Relaxed structures: LiHZnCO4

In LiHZnCO4, one O atom in 16 (site 3 of 4) was replaced by P, S or Se. All runs used one cell of 32 atoms, in which the atoms and the lattice relaxed.

LiHZnCO4 (Pmn21), relaxed in HSE06 (our DFT code):
{"group": "Pmn2_1", "cell": {"a": 3.355, "b": 5.31, "c": 9.516}, "sites": [["C", "2a", 0, 0.938, 0.2759], ["H", "2a", 0, 0.6279, 0.0327], ["Li", "2a", 0, 0.1687, 0.0042], ["O", "2a", 0, 0.1442, 0.2049], ["O", "2a", 0, 0.5287, 0.9464], ["O", "2a", 0, 0.7267, 0.2122], ["O", "2a", 0, 0.9498, 0.4101], ["Zn", "2a", 0, 0.4279, 0.3428]]}

LiHZnCO4 (Pmn21), relaxed in PBEsol (our DFT code):
{"group": "Pmn2_1", "cell": {"a": 3.322, "b": 5.271, "c": 9.503}, "sites": [["C", "2a", 0, 0.069, 0.7741], ["H", "2a", 0, 0.3666, 0.5383], ["Li", "2a", 0, 0.8255, 0.5024], ["O", "2a", 0, 0.0555, 0.9095], ["O", "2a", 0, 0.2846, 0.7105], ["O", "2a", 0, 0.4637, 0.4479], ["O", "2a", 0, 0.8605, 0.702], ["Zn", "2a", 0, 0.5821, 0.8445]]}

LiHZnCO4 (Pmn21), relaxed in r2SCAN (our DFT code):
{"group": "Pmn2_1", "cell": {"a": 3.307, "b": 5.288, "c": 9.534}, "sites": [["C", "2a", 0, 0.9405, 0.2756], ["H", "2a", 0, 0.6284, 0.0335], ["Li", "2a", 0, 0.1671, 0.004], ["O", "2a", 0, 0.1477, 0.2035], ["O", "2a", 0, 0.5265, 0.9478], ["O", "2a", 0, 0.7268, 0.2123], ["O", "2a", 0, 0.9547, 0.4101], ["Zn", "2a", 0, 0.4282, 0.3425]]}

LiHZnCO4 (Pmn21), relaxed in N12 (VASP):
{"group": "Pmn2_1", "cell": {"a": 3.326, "b": 5.298, "c": 9.448}, "sites": [["C", "2a", 0, 0.9355, 0.2757], ["H", "2a", 0, 0.6309, 0.034], ["Li", "2a", 0, 0.1728, 0.0048], ["O", "2a", 0, 0.1427, 0.2055], ["O", "2a", 0, 0.533, 0.9468], ["O", "2a", 0, 0.7251, 0.2104], ["O", "2a", 0, 0.9436, 0.4104], ["Zn", "2a", 0, 0.4284, 0.3417]]}

LiHZnCO4 (Pmn21), relaxed in r2SCAN+D4 (our DFT code):
{"group": "Pmn2_1", "cell": {"a": 3.285, "b": 5.276, "c": 9.519}, "sites": [["C", "2a", 0, 0.9399, 0.275], ["H", "2a", 0, 0.6288, 0.0346], ["Li", "2a", 0, 0.1682, 0.004], ["O", "2a", 0, 0.1473, 0.2028], ["O", "2a", 0, 0.5268, 0.9488], ["O", "2a", 0, 0.7256, 0.2118], ["O", "2a", 0, 0.9545, 0.4097], ["Zn", "2a", 0, 0.427, 0.3426]]}

P substituting for O (site 3 of 4) in LiHZnCO4 (Pmn21), 1 in 16, spin-polarized, relaxed in HSE06 (our DFT code):
32
Lattice="-3.3359 5.5153 0.0659 -3.3359 -5.5153 -0.0659 3.3359 0.117 9.7324" pbc="T T T"
Li -3.336 -4.646 0.005
Li -3.336 0.878 0.098
H -3.336 3.387 0.181
P -3.336 -1.419 1.78
O 0 0.828 2.089
O -3.336 1.181 2.18
O -3.336 4.129 2.192
C 0 -0.27 2.746
C -3.336 0.079 2.818
Zn -3.336 -3.111 3.343
Zn -3.336 2.656 3.539
O 0 -0.238 4.032
O -3.336 0.038 4.079
O -1.701 -2.794 4.451
O -1.635 2.721 4.517
Li -1.693 -0.841 4.973
Li -1.643 4.674 5.038
H -1.679 -3.399 5.214
H -1.657 2.116 5.28
O -1.732 -4.08 6.863
O -1.704 -0.773 6.902
O 1.704 -0.773 6.902
O -1.604 1.435 6.929
C -1.664 0.331 7.576
C 1.664 0.331 7.576
Zn -1.709 -2.436 7.995
Zn -1.627 3.079 8.061
O -1.679 0.308 8.846
O 1.679 0.308 8.846
O 0 -2.672 8.904
O 0 2.897 9.16
H 0 -1.967 9.583

P substituting for O (site 3 of 4) in LiHZnCO4 (Pmn21), 1 in 16, spin-polarized, relaxed in PBEsol (our DFT code):
32
Lattice="-3.2862 5.483 0.066 -3.2862 -5.483 -0.066 3.2862 0.1168 9.6939" pbc="T T T"
Li -3.286 -4.593 -0.007
Li -3.286 0.905 0.105
H -3.286 3.417 0.245
P -3.286 -1.448 1.768
O 0 0.808 2.053
O -3.286 1.164 2.144
O -3.286 4.056 2.144
C 0 -0.3 2.709
C -3.286 0.054 2.794
Zn -3.286 -3.112 3.318
Zn -3.286 2.605 3.532
O 0 -0.276 4.003
O -3.286 0.028 4.066
O -1.684 -2.814 4.445
O -1.602 2.669 4.511
Li -1.677 -0.87 4.931
Li -1.609 4.613 4.997
H -1.668 -3.423 5.234
H -1.619 2.06 5.3
O -1.722 -4.01 6.826
O -1.685 -0.75 6.851
O 1.685 -0.75 6.851
O -1.564 1.473 6.892
C -1.632 0.355 7.539
C 1.632 0.355 7.539
Zn -1.696 -2.38 7.974
Zn -1.59 3.103 8.04
O -1.644 0.323 8.818
O 1.644 0.323 8.818
O 0 -2.634 8.873
O 0 2.92 9.166
H 0 -1.915 9.576

P substituting for O (site 3 of 4) in LiHZnCO4 (Pmn21), 1 in 16, spin-polarized, relaxed in r2SCAN (our DFT code):
32
Lattice="-3.2792 5.4956 0.0585 -3.2792 -5.4956 -0.0585 3.2792 0.1034 9.7317" pbc="T T T"
Li -3.279 -4.631 0.011
Li -3.279 0.875 0.107
H -3.279 3.391 0.194
P -3.279 -1.414 1.777
O 0 0.833 2.076
O -3.279 1.194 2.167
O -3.279 4.105 2.182
C 0 -0.266 2.742
C -3.279 0.087 2.812
Zn -3.279 -3.089 3.324
Zn -3.279 2.644 3.539
O 0 -0.227 4.034
O -3.279 0.058 4.081
O -1.683 -2.784 4.467
O -1.596 2.712 4.526
Li -1.672 -0.839 4.97
Li -1.608 4.657 5.029
H -1.665 -3.404 5.222
H -1.614 2.092 5.28
O -1.709 -4.079 6.865
O -1.679 -0.799 6.889
O 1.679 -0.799 6.889
O -1.57 1.416 6.923
C -1.633 0.306 7.574
C 1.633 0.306 7.574
Zn -1.687 -2.44 7.991
Zn -1.592 3.056 8.049
O -1.647 0.276 8.849
O 1.647 0.276 8.849
O 0 -2.686 8.918
O 0 2.871 9.181
H 0 -1.969 9.595

P substituting for O (site 3 of 4) in LiHZnCO4 (Pmn21), 1 in 16, spin-polarized, relaxed in N12 (VASP):
32
Lattice="-3.2995 5.4908 0.0648 -3.2995 -5.4908 -0.0648 3.2995 0.1154 9.6476" pbc="T T T"
Li -3.3 -4.603 0.007
Li -3.3 0.908 0.109
H -3.3 3.397 0.213
P -3.3 -1.432 1.752
O 0 0.805 2.068
O -3.3 4.083 2.149
O -3.3 1.15 2.154
C 0 -0.295 2.711
C -3.3 0.04 2.779
Zn -3.3 -3.097 3.295
Zn -3.3 2.615 3.505
O 0 -0.283 3.992
O -3.3 -0.004 4.039
O -1.687 -2.812 4.416
O -1.613 2.678 4.481
Li -1.68 -0.864 4.92
Li -1.619 4.627 4.985
H -1.675 -3.404 5.187
H -1.625 2.087 5.252
O -1.72 -4.034 6.795
O -1.686 -0.748 6.838
O 1.686 -0.748 6.838
O -1.58 1.456 6.86
C -1.641 0.354 7.507
C 1.641 0.354 7.507
Zn -1.695 -2.401 7.926
Zn -1.605 3.09 7.99
O 0 -2.639 8.833
O -1.653 0.34 8.773
O 1.653 0.34 8.773
O 0 2.92 9.099
H 0 -1.95 9.528

P substituting for O (site 3 of 4) in LiHZnCO4 (Pmn21), 1 in 16, spin-polarized, relaxed in r2SCAN+D4 (our DFT code):
32
Lattice="-3.2561 5.4815 0.0559 -3.2561 -5.4815 -0.0559 3.2561 0.0989 9.7007" pbc="T T T"
Li -3.256 -4.619 0.01
Li -3.256 0.874 0.109
H -3.256 3.385 0.21
P -3.256 -1.413 1.77
O 0 0.832 2.056
O -3.256 1.193 2.153
O -3.256 4.09 2.161
C 0 -0.266 2.723
C -3.256 0.088 2.802
Zn -3.256 -3.084 3.314
Zn -3.256 2.638 3.527
O 0 -0.225 4.013
O -3.256 0.065 4.07
O -1.672 -2.776 4.465
O -1.584 2.705 4.521
Li -1.661 -0.84 4.953
Li -1.595 4.642 5.009
H -1.653 -3.4 5.217
H -1.603 2.082 5.273
O -1.701 -4.072 6.841
O -1.667 -0.804 6.86
O 1.667 -0.804 6.86
O -1.556 1.41 6.897
C -1.621 0.3 7.546
C 1.621 0.3 7.546
Zn -1.679 -2.435 7.966
Zn -1.577 3.046 8.022
O -1.634 0.268 8.82
O 1.634 0.268 8.82
O 0 -2.687 8.896
O 0 2.861 9.166
H 0 -1.968 9.572

S substituting for O (site 3 of 4) in LiHZnCO4 (Pmn21), 1 in 16, relaxed in HSE06 (our DFT code):
32
Lattice="-3.3539 5.4639 0.0561 -3.3539 -5.4639 -0.0561 3.3539 0.1007 9.6694" pbc="T T T"
Li -3.354 -4.6 0
Li -3.354 0.897 0.109
H -3.354 3.383 0.227
S -3.354 -1.448 1.848
O 0 0.832 2.032
O -3.354 1.091 2.135
O -3.354 4.079 2.135
C 0 -0.272 2.687
C -3.354 -0.005 2.786
Zn -3.354 -3.163 3.379
Zn -3.354 2.593 3.451
O 0 -0.218 3.977
O -3.354 -0.035 4.048
O -1.694 -2.793 4.398
O -1.66 2.671 4.454
Li -1.697 -0.844 4.912
Li -1.657 4.62 4.968
H -1.655 -3.37 5.182
H -1.698 2.094 5.238
O -1.737 -4.017 6.832
O -1.705 -0.762 6.844
O 1.705 -0.762 6.844
O -1.617 1.447 6.888
C -1.663 0.337 7.524
C 1.663 0.337 7.524
Zn -1.719 -2.388 7.988
Zn -1.635 3.076 8.044
O -1.666 0.301 8.795
O 1.666 0.301 8.795
O 0 -2.632 8.886
O 0 2.895 9.125
H 0 -1.96 9.588

S substituting for O (site 3 of 4) in LiHZnCO4 (Pmn21), 1 in 16, relaxed in PBEsol (our DFT code):
32
Lattice="-3.3123 5.4283 0.0555 -3.3123 -5.4283 -0.0555 3.3123 0.0994 9.6424" pbc="T T T"
Li -3.312 -4.546 -0.02
Li -3.312 0.92 0.108
H -3.312 3.403 0.293
S -3.312 -1.486 1.843
O 0 0.804 1.991
O -3.312 1.07 2.106
O -3.312 3.996 2.096
C 0 -0.307 2.651
C -3.312 -0.031 2.77
Zn -3.312 -3.183 3.367
Zn -3.312 2.538 3.454
O 0 -0.25 3.95
O -3.312 -0.047 4.043
O -1.678 -2.811 4.397
O -1.634 2.618 4.453
Li -1.681 -0.87 4.877
Li -1.631 4.558 4.932
H -1.645 -3.385 5.212
H -1.667 2.043 5.268
O -1.728 -3.94 6.804
O -1.688 -0.737 6.8
O 1.688 -0.737 6.8
O -1.585 1.489 6.86
C -1.637 0.363 7.493
C 1.637 0.363 7.493
Zn -1.709 -2.327 7.979
Zn -1.603 3.101 8.035
O -1.638 0.317 8.774
O 1.638 0.317 8.774
O 0 -2.587 8.864
O 0 2.917 9.136
H 0 -1.911 9.592

S substituting for O (site 3 of 4) in LiHZnCO4 (Pmn21), 1 in 16, relaxed in r2SCAN (our DFT code):
32
Lattice="-3.3038 5.442 0.0553 -3.3038 -5.442 -0.0553 3.3038 0.0989 9.6721" pbc="T T T"
Li -3.304 -4.591 -0.004
Li -3.304 0.88 0.119
H -3.304 3.374 0.242
S -3.304 -1.436 1.848
O 0 0.846 2.014
O -3.304 1.112 2.126
O -3.304 4.063 2.129
C 0 -0.258 2.679
C -3.304 0.012 2.786
Zn -3.304 -3.146 3.369
Zn -3.304 2.591 3.454
O 0 -0.194 3.975
O -3.304 -0.008 4.055
O -1.673 -2.77 4.412
O -1.631 2.672 4.467
Li -1.674 -0.832 4.91
Li -1.63 4.61 4.965
H -1.634 -3.36 5.191
H -1.67 2.082 5.246
O -1.716 -4.006 6.833
O -1.681 -0.781 6.833
O 1.681 -0.781 6.833
O -1.588 1.436 6.888
C -1.637 0.318 7.524
C 1.637 0.318 7.524
Zn -1.7 -2.385 7.986
Zn -1.604 3.057 8.042
O -1.64 0.272 8.801
O 1.64 0.272 8.801
O 0 -2.636 8.899
O 0 2.871 9.15
H 0 -1.95 9.593

S substituting for O (site 3 of 4) in LiHZnCO4 (Pmn21), 1 in 16, relaxed in N12 (VASP):
32
Lattice="-3.3228 5.4442 0.0562 -3.3228 -5.4442 -0.0562 3.3228 0.1014 9.587" pbc="T T T"
Li -3.323 -4.567 0.004
Li -3.323 0.917 0.118
H -3.323 3.39 0.249
S -3.323 -1.447 1.822
O 0 0.823 2.02
O -3.323 1.073 2.12
O -3.323 4.054 2.084
C 0 -0.288 2.655
C -3.323 -0.029 2.76
Zn -3.323 -3.134 3.331
Zn -3.323 2.581 3.41
O 0 -0.266 3.939
O -3.323 -0.07 4.018
O -1.678 -2.806 4.361
O -1.644 2.639 4.417
Li -1.682 -0.862 4.87
Li -1.641 4.582 4.926
H -1.647 -3.377 5.147
H -1.676 2.067 5.203
O -1.723 -3.986 6.761
O -1.688 -0.746 6.789
O 1.688 -0.746 6.789
O -1.599 1.458 6.818
C -1.645 0.353 7.458
C 1.645 0.353 7.458
Zn -1.707 -2.37 7.917
Zn -1.616 3.074 7.973
O -1.647 0.331 8.726
O 1.647 0.331 8.726
O 0 -2.606 8.815
O 0 2.912 9.062
H 0 -1.943 9.522

S substituting for O (site 3 of 4) in LiHZnCO4 (Pmn21), 1 in 16, relaxed in r2SCAN+D4 (our DFT code):
32
Lattice="-3.2825 5.4288 0.052 -3.2825 -5.4288 -0.052 3.2825 0.093 9.6467" pbc="T T T"
Li -3.282 -4.577 -0.006
Li -3.282 0.884 0.115
H -3.282 3.371 0.257
S -3.282 -1.439 1.842
O 0 0.844 1.998
O -3.282 1.108 2.113
O -3.282 4.048 2.111
C 0 -0.259 2.662
C -3.282 0.009 2.774
Zn -3.282 -3.144 3.364
Zn -3.282 2.584 3.441
O 0 -0.194 3.958
O -3.282 -0.008 4.044
O -1.662 -2.764 4.411
O -1.62 2.665 4.463
Li -1.662 -0.835 4.9
Li -1.621 4.594 4.952
H -1.622 -3.357 5.187
H -1.661 2.072 5.239
O -1.708 -3.999 6.815
O -1.671 -0.785 6.81
O 1.671 -0.785 6.81
O -1.574 1.43 6.867
C -1.625 0.312 7.501
C 1.625 0.312 7.501
Zn -1.692 -2.381 7.968
Zn -1.59 3.048 8.02
O -1.627 0.265 8.777
O 1.627 0.265 8.777
O 0 -2.638 8.882
O 0 2.862 9.138
H 0 -1.951 9.576

Se substituting for O (site 3 of 4) in LiHZnCO4 (Pmn21), 1 in 16, relaxed in HSE06 (our DFT code):
32
Lattice="-3.3574 5.502 0.0676 -3.3574 -5.502 -0.0676 3.3574 0.1209 9.7413" pbc="T T T"
Li -3.357 -4.643 -0.019
Li -3.357 0.902 0.112
H -3.357 3.39 0.19
Se -3.357 -1.49 1.82
O 0 0.837 2.038
O -3.357 1.158 2.192
O -3.357 4.125 2.2
C 0 -0.252 2.711
C -3.357 0.069 2.847
Zn -3.357 -3.242 3.462
Zn -3.357 2.655 3.516
O 0 -0.162 4.005
O -3.357 0.027 4.106
O -1.692 -2.792 4.462
O -1.665 2.71 4.53
Li -1.704 -0.828 4.956
Li -1.653 4.674 5.024
H -1.636 -3.374 5.242
H -1.722 2.129 5.31
O -1.751 -4.055 6.87
O -1.713 -0.761 6.897
O 1.713 -0.761 6.897
O -1.607 1.447 6.938
C -1.665 0.339 7.578
C 1.665 0.339 7.578
Zn -1.73 -2.414 8.004
Zn -1.628 3.088 8.072
O -1.672 0.309 8.849
O 1.672 0.309 8.849
O 0 -2.659 8.882
O 0 2.911 9.171
H 0 -1.96 9.557

Se substituting for O (site 3 of 4) in LiHZnCO4 (Pmn21), 1 in 16, relaxed in PBEsol (our DFT code):
32
Lattice="-3.3139 5.4661 0.0669 -3.3139 -5.4661 -0.0669 3.3139 0.1194 9.7077" pbc="T T T"
Li -3.314 -4.586 -0.041
Li -3.314 0.922 0.122
H -3.314 3.414 0.259
Se -3.314 -1.528 1.817
O 0 0.811 1.989
O -3.314 1.137 2.161
O -3.314 4.042 2.152
C 0 -0.286 2.665
C -3.314 0.044 2.83
Zn -3.314 -3.267 3.452
Zn -3.314 2.603 3.512
O 0 -0.192 3.97
O -3.314 0.016 4.1
O -1.674 -2.808 4.459
O -1.64 2.658 4.526
Li -1.687 -0.854 4.915
Li -1.627 4.612 4.982
H -1.622 -3.39 5.268
H -1.692 2.076 5.335
O -1.742 -3.979 6.84
O -1.696 -0.736 6.849
O 1.696 -0.736 6.849
O -1.571 1.487 6.907
C -1.636 0.363 7.545
C 1.636 0.363 7.545
Zn -1.722 -2.354 7.99
Zn -1.592 3.112 8.057
O -1.64 0.321 8.824
O 1.64 0.321 8.824
O 0 -2.615 8.851
O 0 2.932 9.182
H 0 -1.908 9.549

Se substituting for O (site 3 of 4) in LiHZnCO4 (Pmn21), 1 in 16, relaxed in r2SCAN (our DFT code):
32
Lattice="-3.3079 5.4801 0.063 -3.3079 -5.4801 -0.063 3.3079 0.1125 9.7376" pbc="T T T"
Li -3.308 -4.628 -0.023
Li -3.308 0.89 0.126
H -3.308 3.388 0.208
Se -3.308 -1.488 1.822
O 0 0.844 2.015
O -3.308 1.171 2.18
O -3.308 4.101 2.185
C 0 -0.246 2.696
C -3.308 0.079 2.846
Zn -3.308 -3.236 3.458
Zn -3.308 2.647 3.513
O 0 -0.145 3.997
O -3.308 0.049 4.111
O -1.67 -2.775 4.476
O -1.638 2.705 4.539
Li -1.681 -0.82 4.95
Li -1.627 4.66 5.013
H -1.61 -3.367 5.252
H -1.698 2.113 5.315
O -1.733 -4.047 6.869
O -1.69 -0.781 6.882
O 1.69 -0.781 6.882
O -1.575 1.433 6.932
C -1.637 0.318 7.574
C 1.637 0.318 7.574
Zn -1.713 -2.412 7.999
Zn -1.594 3.068 8.062
O -1.644 0.278 8.849
O 1.644 0.278 8.849
O 0 -2.666 8.887
O 0 2.887 9.191
H 0 -1.956 9.556

Se substituting for O (site 3 of 4) in LiHZnCO4 (Pmn21), 1 in 16, relaxed in N12 (VASP):
32
Lattice="-3.3259 5.4869 0.0661 -3.3259 -5.4869 -0.0661 3.3259 0.1191 9.654" pbc="T T T"
Li -3.326 -4.612 -0.008
Li -3.326 0.929 0.124
H -3.326 3.403 0.209
Se -3.326 -1.496 1.785
O 0 0.827 2.034
O -3.326 4.102 2.143
O -3.326 1.14 2.173
C 0 -0.274 2.681
C -3.326 0.047 2.82
Zn -3.326 -3.212 3.413
Zn -3.326 2.645 3.47
O 0 -0.224 3.971
O -3.326 -0.008 4.073
O -1.675 -2.809 4.426
O -1.65 2.677 4.492
Li -1.687 -0.85 4.911
Li -1.638 4.637 4.977
H -1.627 -3.388 5.205
H -1.699 2.099 5.271
O -1.738 -4.03 6.799
O -1.696 -0.746 6.84
O 1.696 -0.746 6.84
O -1.588 1.457 6.865
C -1.646 0.354 7.511
C 1.646 0.354 7.511
Zn -1.718 -2.399 7.926
Zn -1.608 3.088 7.992
O 0 -2.638 8.803
O -1.651 0.338 8.778
O 1.651 0.338 8.778
O 0 2.93 9.101
H 0 -1.942 9.476

Se substituting for O (site 3 of 4) in LiHZnCO4 (Pmn21), 1 in 16, relaxed in r2SCAN+D4 (our DFT code):
32
Lattice="-3.2864 5.4667 0.059 -3.2864 -5.4667 -0.059 3.2864 0.1054 9.708" pbc="T T T"
Li -3.286 -4.615 -0.026
Li -3.286 0.893 0.123
H -3.286 3.384 0.224
Se -3.286 -1.492 1.816
O 0 0.842 1.995
O -3.286 1.166 2.165
O -3.286 4.086 2.162
C 0 -0.247 2.676
C -3.286 0.076 2.833
Zn -3.286 -3.235 3.454
Zn -3.286 2.641 3.496
O 0 -0.145 3.977
O -3.286 0.05 4.099
O -1.658 -2.768 4.473
O -1.628 2.699 4.532
Li -1.668 -0.824 4.938
Li -1.618 4.643 4.997
H -1.596 -3.363 5.246
H -1.69 2.103 5.305
O -1.726 -4.041 6.849
O -1.68 -0.787 6.856
O 1.68 -0.787 6.856
O -1.561 1.426 6.908
C -1.625 0.311 7.548
C 1.625 0.311 7.548
Zn -1.706 -2.409 7.978
Zn -1.58 3.058 8.037
O -1.63 0.269 8.823
O 1.63 0.269 8.823
O 0 -2.669 8.865
O 0 2.877 9.177
H 0 -1.959 9.535
